Relaxed structures: WAs2

The amount of Pt in WAs2 was varied, by putting it in place of one W atom in cells of 60, 36 and 18 atoms. In each cell the atoms and the lattice relaxed.

Pt substituting for W in WAs2 (C2/m), 5% Pt, relaxed in r2SCAN:
60
Lattice="0.7534 -8.4392 6.7017 0.7581 8.439 6.7011 -8.3316 -1.6908 6.6905" pbc="T T T"
As -3.074 -0.009 3.096
As -0.729 -3.401 3.541
As -0.68 0.001 3.652
W 0.125 -5.021 5.337
W 0.129 -1.76 5.347
W -4.397 0.012 5.321
W 0.128 1.757 5.347
W 0.12 5.025 5.339
As -2.502 -5.062 5.991
As -2.506 -1.692 6.006
As -2.503 1.69 5.958
As -0.525 -6.682 7.326
As -0.536 6.679 7.329
As -0.548 -3.36 7.421
As -5.029 -1.676 7.364
As -0.515 0.004 7.421
As -5.061 1.701 7.412
As -0.553 3.355 7.415
W -3.17 -6.735 8.016
W -3.161 -3.398 8.039
W -3.152 0.024 8.034
W -3.169 3.371 8.041
Pt -7.463 -1.68 8.336
As -2.35 -5.069 9.822
As -6.882 -3.495 9.834
As -2.341 -1.685 9.825
As -6.869 0.116 9.836
As -2.332 1.689 9.833
As -6.867 3.391 9.835
As -2.362 5.06 9.831
As -4.471 -6.758 10.248
As 0.035 -5.04 10.241
As -4.488 -3.378 10.254
As 0.055 -1.68 10.286
As -4.48 0 10.26
As 0.067 1.684 10.288
As -4.482 3.372 10.257
W -3.659 -5.073 12.041
W -3.67 -1.702 12.037
W -3.66 1.706 12.047
W -3.67 5.048 12.048
W 0.887 -0.007 12.165
As -6.299 -8.369 12.649
As -6.283 -5.072 12.661
As -1.758 -3.377 12.704
As -6.328 -1.693 12.677
As -1.782 -0.007 12.694
As -6.284 1.69 12.663
As -6.308 4.989 12.656
As -4.335 -3.383 14.099
As -4.326 -0.009 14.106
As -4.317 3.362 14.108
W -6.95 -6.672 14.716
W -6.971 -3.409 14.75
W -2.442 -1.714 14.73
W -6.966 0.029 14.748
W -6.957 3.29 14.714
As -6.106 1.669 16.532
As -6.143 -1.689 16.551
As -3.737 -1.687 16.961

Pt substituting for W in WAs2 (C2/m), 5% Pt, relaxed in PBEsol:
60
Lattice="0.7571 -8.2957 6.6951 0.7781 8.2912 6.6873 -8.3054 -1.6726 6.6633" pbc="T T T"
As -3.102 -0.009 3.098
As -0.704 -3.33 3.549
As -0.738 -0.017 3.687
W 0.142 -4.943 5.338
W -4.394 0.016 5.319
W 0.155 1.692 5.336
W 0.152 4.947 5.333
W 0.15 -1.697 5.358
As -2.459 1.661 5.935
As -2.47 -4.982 5.964
As -2.475 -1.657 5.994
As -0.572 6.53 7.329
As -0.493 -6.59 7.377
As -0.54 -3.299 7.418
As -5.026 -1.653 7.368
As -0.506 0.008 7.44
As -5.038 1.675 7.401
As -0.528 3.297 7.411
W -3.139 -6.629 8.001
W -3.126 -3.34 8.017
W -3.109 0.025 8
W -3.133 3.317 8.02
Pt -7.838 -1.874 8.174
As -6.888 -0.021 9.724
As -2.31 -4.985 9.804
As -6.848 -3.427 9.833
As -2.314 -1.643 9.801
As -2.309 1.654 9.814
As -6.818 3.312 9.803
As -2.32 4.974 9.814
As -4.455 -6.632 10.224
As 0.089 -4.963 10.226
As -4.443 -3.304 10.231
As -4.473 -0.002 10.222
As -4.436 3.313 10.237
As 0.086 -1.652 10.269
As 0.093 1.651 10.279
W -3.621 -4.99 12.017
W -3.625 -1.653 12.017
W -3.623 1.658 12.024
W -3.62 4.97 12.035
W 0.924 -0.003 12.126
As -6.241 -8.231 12.606
As -6.227 -4.988 12.616
As -1.722 -3.329 12.637
As -6.249 -1.666 12.623
As -6.228 1.641 12.605
As -6.237 4.914 12.589
As -1.717 -0.002 12.655
As -4.301 -3.325 14.09
As -4.295 -0.009 14.093
As -4.284 3.305 14.091
W -6.905 -6.554 14.669
W -6.915 -3.345 14.71
W -2.398 -1.682 14.712
W -6.915 -0.001 14.7
W -6.909 3.258 14.682
As -6.094 -1.676 16.508
As -6.07 1.632 16.483
As -3.696 -1.664 16.932

Pt substituting for W in WAs2 (C2/m), 5% Pt, relaxed in HSE06:
60
Lattice="0.7179 -8.3232 6.7066 0.7184 8.3208 6.7037 -8.3068 -1.6662 6.7385" pbc="T T T"
As -3.063 -0.012 3.124
As -0.737 -3.356 3.536
As -0.693 -0.007 3.616
W 0.091 -4.97 5.332
W 0.106 -1.708 5.341
W -4.396 -0.008 5.334
W 0.101 1.701 5.337
W 0.087 4.969 5.332
As -2.517 -4.986 5.987
As -2.501 -1.666 6.014
As -2.514 1.659 5.959
As -0.563 -6.58 7.34
As -0.577 6.58 7.336
As -0.578 -3.298 7.443
As -5.037 -1.662 7.403
As -0.581 3.292 7.438
As -0.565 0.005 7.462
As -5.059 1.691 7.468
W -3.185 -6.655 8.051
W -3.175 -3.341 8.08
W -3.164 0.012 8.066
W -3.181 3.335 8.078
Pt -7.453 -1.687 8.375
As -2.373 -5.003 9.86
As -6.868 -3.454 9.904
As -2.366 -1.657 9.87
As -6.875 0.108 9.885
As -2.367 1.666 9.871
As -6.863 3.352 9.896
As -2.38 4.998 9.868
As -0.015 -4.968 10.24
As -4.494 -6.671 10.271
As -4.505 -3.328 10.274
As -0.003 -1.656 10.282
As -4.511 -0.004 10.271
As 0 1.656 10.282
As -4.503 3.334 10.279
W -3.693 -5.001 12.063
W -3.705 -1.67 12.061
W -3.696 1.671 12.067
W -3.698 5.003 12.064
W 0.809 0.001 12.177
As -6.301 -8.245 12.697
As -6.304 -5.002 12.696
As -1.805 -3.334 12.712
As -6.331 -1.668 12.701
As -1.833 0 12.691
As -6.31 1.666 12.693
As -6.313 4.917 12.697
As -4.38 -3.335 14.151
As -4.375 -0.01 14.166
As -4.354 3.308 14.172
W -6.964 -6.578 14.77
W -6.998 -3.337 14.821
W -2.497 -1.688 14.772
W -6.994 0.003 14.816
W -6.972 3.253 14.771
As -6.179 -1.665 16.63
As -6.142 1.635 16.596
As -3.804 -1.665 16.98

Pt substituting for W in WAs2 (C2/m), 8.33% Pt, relaxed in r2SCAN:
36
Lattice="-0.7379 5.158 -6.6379 -0.7379 -5.158 -6.6379 -9.0646 0 0.0111" pbc="T T T"
As -7.219 0 -12.632
Pt -9.947 0 -11.705
As -4.633 0 -10.316
As -9.138 -1.789 -10.222
As -9.138 1.789 -10.222
As -6.734 -1.724 -9.789
As -6.734 1.724 -9.789
As -2.288 0 -9.702
W -1.361 -1.655 -8.006
W -5.903 0 -8.023
W -1.361 1.655 -8.006
W -5.897 -3.295 -7.949
W -5.897 3.295 -7.949
As -8.525 -3.319 -7.357
As -3.975 -1.672 -7.353
As -8.516 0 -7.404
As -3.975 1.672 -7.353
As -8.525 3.319 -7.357
As -1.994 -3.321 -5.996
As -1.994 3.321 -5.996
As -6.555 -1.641 -5.922
As -2.041 0 -5.918
As -6.555 1.641 -5.922
W -4.635 -3.299 -5.348
W -9.174 -1.567 -5.287
W -4.633 0 -5.282
W -9.174 1.567 -5.287
W -4.635 3.299 -5.348
As -3.816 -1.728 -3.501
As -3.816 1.728 -3.501
As -8.293 0 -3.424
As -1.422 -1.665 -3.047
As -5.903 0 -2.978
As -1.422 1.665 -3.047
W -0.592 0 -1.191
As -3.308 0 -0.632

Pt substituting for W in WAs2 (C2/m), 8.33% Pt, relaxed in PBEsol:
36
Lattice="-0.7644 5.0135 -6.6726 -0.7644 -5.0135 -6.6726 -9.0658 0 -0.025" pbc="T T T"
As -7.32 0 -12.674
Pt -10.091 0 -11.855
As -9.17 -1.732 -10.289
As -4.647 0 -10.285
As -9.17 1.732 -10.289
As -6.764 -1.671 -9.831
As -6.764 1.671 -9.831
As -2.296 0 -9.717
W -5.915 0 -8.059
W -5.913 -3.303 -8.019
W -1.379 -1.643 -8.035
W -1.379 1.643 -8.035
W -5.913 3.303 -8.019
As -8.519 0 -7.467
As -8.53 -3.265 -7.449
As -3.996 -1.667 -7.411
As -3.996 1.667 -7.411
As -8.53 3.265 -7.449
As -2.043 -3.248 -6.003
As -6.582 -1.642 -5.964
As -2.084 0 -5.961
As -6.582 1.642 -5.964
As -2.043 3.248 -6.003
W -4.661 -3.3 -5.374
W -9.199 -1.548 -5.362
W -9.199 1.548 -5.362
W -4.661 3.3 -5.374
W -4.667 0 -5.347
As -3.841 -1.674 -3.556
As -3.841 1.674 -3.556
As -8.337 0 -3.501
As -1.439 -1.625 -3.09
As -5.946 0 -3.108
As -1.439 1.625 -3.09
W -0.6 0 -1.226
As -3.251 0 -0.697

Pt substituting for W in WAs2 (C2/m), 16.7% Pt, relaxed in r2SCAN:
18
Lattice="4.5406 5.1707 -0.0136 -4.5406 5.1707 0.0136 -3.8135 0 6.677" pbc="T T T"
As -1.255 1.779 0.656
As -1.284 5.171 0.664
As -1.255 8.563 0.656
W 0.643 3.565 1.305
W 0.643 6.776 1.305
Pt -4.034 5.171 1.596
As -3.134 3.372 3.083
As 1.459 5.171 3.142
As -3.134 6.97 3.083
As -0.714 3.507 3.553
As -0.714 6.835 3.553
As -5.279 5.171 3.685
W -4.423 3.422 5.311
W -4.423 6.92 5.311
W 0.137 5.171 5.403
As -2.513 1.819 5.928
As -2.53 5.171 5.934
As -2.513 8.522 5.928

Pt substituting for W in WAs2 (C2/m), 16.7% Pt, relaxed in PBEsol:
18
Lattice="4.5426 5.0668 0.0107 -4.5426 5.0668 -0.0107 -3.7795 0 6.6423" pbc="T T T"
As -1.271 1.755 0.671
As -1.3 5.067 0.669
As -1.271 8.379 0.671
W 0.651 3.496 1.304
W 0.651 6.638 1.304
Pt -4.055 5.067 1.501
As -3.114 3.311 3.059
As 1.466 5.067 3.15
As -3.114 6.822 3.059
As -0.689 3.43 3.552
As -5.262 5.067 3.636
As -0.689 6.704 3.552
W -4.39 3.376 5.289
W -4.39 6.757 5.289
W 0.172 5.067 5.399
As -2.472 1.77 5.889
As -2.465 5.067 5.898
As -2.472 8.363 5.889

Pt substituting for W in WAs2 (C2/m), 16.7% Pt, relaxed in HSE06:
18
Lattice="4.5028 5.1259 -0.0144 -4.5028 5.1259 0.0144 -3.7829 0 6.6644" pbc="T T T"
As -1.269 1.754 0.639
As -1.269 8.497 0.639
As -1.302 5.126 0.692
W 0.608 3.513 1.307
W 0.608 6.739 1.307
Pt -3.81 5.126 1.627
As -3.101 3.309 3.107
As 1.465 5.126 3.131
As -3.101 6.943 3.107
As -0.723 3.48 3.538
As -0.723 6.771 3.538
As -5.206 5.126 3.641
W -4.4 3.371 5.293
W -4.4 6.88 5.293
W 0.109 5.126 5.387
As -2.492 1.808 5.923
As -2.55 5.126 5.886
As -2.492 8.444 5.923
